Crystal record: CaSrZr2O6 (Amm2)

This crystal was modelled from BaSrZr2O6 (Amm2; itself made from BaTiO3 by substitution) by replacing Ba by Ca.

Method
The geometry is from PBEsol (VASP, 520 eV cutoff) under symmetry constraints. Single-point runs followed with the hybrid HSE06@PBE (GPAW). Values from the machine-learned potential MACE-MPA-0 follow a separate relaxation.

Computing times, on virtual CPUs of a shared server
Method | k-points | One run
PBEsol (VASP) | 3×7×7 | not given
HSE06@PBE (GPAW) | 2×4×4 | 3.6 min on 4 CPUs
MACE-MPA-0 | n/a | under 1 s on 1 CPU
One run is the wall time to compute the 10-atom cell from scratch, at fixed geometry with those k-points, plus any analysis of its bands, orbitals and charges, which differs between methods.

A machine-learned potential finds that this structure, once disturbed, distorts and gains at least 78 meV per atom. In PBEsol, the conduction edge lies off the points of symmetry and was only roughly located, which at times puts the electron mass 10% or more off.

Structure
The crystal is orthorhombic (Amm2). Its primitive cell in POSCAR format:
CaSrZr2O6
1.0
-8.1966 0 0
0 -2.8924 2.9773
0 2.8924 2.9773
O Sr Zr Ca
6 1 2 1
Direct
0.2532 0.989 0.4544
0.2532 0.4544 0.989
0 0.4735 0.4735
0.7468 0.989 0.4544
0.7468 0.4544 0.989
0.5 0.4644 0.4644
0 0.0422 0.0422
0.2514 0.5051 0.5051
0.7486 0.5051 0.5051
0.5 0.0826 0.0826

Sr has 7 O at 2.57 to 2.92 Å; Ca has 5 O at 2.27 to 2.57 Å; Zr has 6 O at 2.01 to 2.16 Å.

Stability
At 0 K, MACE-MPA-0 finds it unstable, with imaginary vibration at the zone centre (down to 88i cm⁻¹).

Properties
Property | Method and value
Band gap (eV) | PBEsol gives 3.51, HSE06@PBE gives 5.47
Formation energy (eV/atom) | PBEsol gives −3.324, MACE-MPA-0 gives −3.321
Volume per atom (Å³) | PBEsol gives 14.12, MACE-MPA-0 gives 14.86
Harmonic-mean electron mass (m_e) | PBEsol gives 0.881

In PBEsol the gap is indirect; the valence edge is mainly O p; the conduction edge is mainly Zr d.